Computed properties of Zr3Te (P4/mmm)

Zr3Te was derived from Sn3Te (P4/mmm) by replacing Sn by Zr.

Method
We optimised the atoms and lattice with plane-wave r2SCAN in our DFT code, keeping the symmetry. For comparison we relaxed it with PBEsol (our DFT code).

Computing times, on virtual CPUs of a shared AMD EPYC server
Method | k-points | One run
r2SCAN (our DFT code) | 7×7×5 | 23 s on 1 CPU
PBEsol (our DFT code) | 7×7×5 | 12 s on 1 CPU
r2SCAN+rVV10 (our DFT code) | 7×7×5 | 17 s on 1 CPU
MS0 (VASP) | 7×7×5 | not given
HSE06 (our DFT code) | 6×6×4 | 40 s on 2 CPUs
One run is the wall time to compute the 4-atom cell from scratch, at fixed geometry with those k-points, plus any analysis of its bands, orbitals and charges, which differs between methods.

A machine-learned potential finds that this structure, once disturbed, distorts and gains at least 524 meV per atom. The plasma energy is the unscreened one, from the bands' slopes on the Fermi surface, which was sampled on a fine grid of its own, and not on the k-mesh. It is not the plasmon's energy, which is shifted by transitions between bands. Among metals that have been measured, Drude fits to optical data mostly come within 10% of such values for simple and noble metals. They are up to about 40% lower for transition metals and their compounds, and lower still for strongly correlated ones. The mean over directions is a root mean square. The product ρλ of resistivity and mean free path follows from the Fermi surface alone, which was sampled on a fine grid of its own, and not on the k-mesh. It assumes one mean free path λ for all electrons, and gives neither ρ nor λ by itself. The smaller it is, the less resistivity a thin film's or wire's surfaces add. As a guide to real films it is rough: among metals that have been measured, fits to resistivity against thickness match it for some, and are larger for most, at times tenfold. The mean over directions is a harmonic one.

Structure
{"space_group": "P4/mmm (No. 123)", "abc_angstrom": [4.149, 4.149, 5.921], "angles": [90, 90, 90], "sites": [["Zr", "1a", 0, 0, 0], ["Zr", "1b", 0, 0, 0.5], ["Zr", "1c", 0.5, 0.5, 0], ["Te", "1d", 0.5, 0.5, 0.5]]}

Properties
Property | Method and value
Formation energy (eV/atom) | r2SCAN gives 0.197, PBEsol gives 0.202
Volume per atom (Å³) | r2SCAN gives 25.48, PBEsol gives 24.37
Drude plasma energy (mean over directions), in eV | r2SCAN gives 5.51, PBEsol gives 5.84
Resistivity times mean free path, ρλ (mean over directions), in 10⁻¹⁶ Ω m² | r2SCAN gives 9.3, PBEsol gives 7.7

It has no band gap in r2SCAN, and the states at the Fermi level are mainly Zr d. It has none in HSE06 either.

Stability
At 0 K, PBEsol finds it unstable against strain. In r2SCAN it is unstable against its elements.